Crystal record: Al2RuFeO6 (C2/m)

This crystal was derived from Bi2RuFeO6 (C2/m; itself made from BiFeO3 by substitution) by replacing Bi by Al.

Method
PBE: plane-wave DFT (VASP), gave the structure
MACE-MPA-0: machine-learned potential, relaxed for itself
r2SCAN: meta-GGA DFT (VASP), at the PBE geometry

Computing times, on virtual CPUs of a shared server
Method | k-points | One run
PBE (VASP) | 8×8×4 | 4.2 min on 6 CPUs
r2SCAN (VASP) | 8×8×4 | 6.5 min on 8 CPUs
MACE-MPA-0 | n/a | under 1 s on 1 CPU
One run is the wall time to compute the 10-atom cell from scratch, at fixed geometry with those k-points, plus any analysis of its bands, orbitals and charges, which differs between methods.

A machine-learned potential finds that this structure, once disturbed, distorts and gains at least 713 meV per atom. The density of states is a broadened average over interpolated bands, and can be 20% or more from the value at the Fermi level itself. PBE often misses the gap of magnetic compounds like this one. The spins were started parallel, and another order may lie lower.

Structure
The crystal is monoclinic (C2/m). Its primitive cell in extended XYZ format, in Å:
10
Lattice="2.91 -2.5528 0.1032 2.91 2.5528 0.1032 0.2044 0 8.1583" pbc="T T T"
O 1.557 1.276 4.131
O 2.844 0 6.209
O 1.557 -1.276 4.131
O 1.455 1.276 0.052
O 3.18 0 2.156
O 1.455 -1.276 0.052
Fe 2.91 0 0.103
Ru 3.012 0 4.182
Al 1.172 0 6.805
Al 4.852 0 1.56

Properties
Property | Method and value
Formation energy (eV/atom) | PBE gives −1.097
Spin moment per atom (μB) | PBE gives 0.28, r2SCAN gives 0.45
Volume per atom (Å³) | PBE gives 12.11, MACE-MPA-0 gives 12.56
Density of states at E_F (states/eV per atom) | PBE gives 0.58, r2SCAN gives 0.46

It has no band gap in PBE, and the states at the Fermi level are mainly Fe d, Ru d and O p.

Stability
At 0 K, MACE-MPA-0 finds it unstable against strain.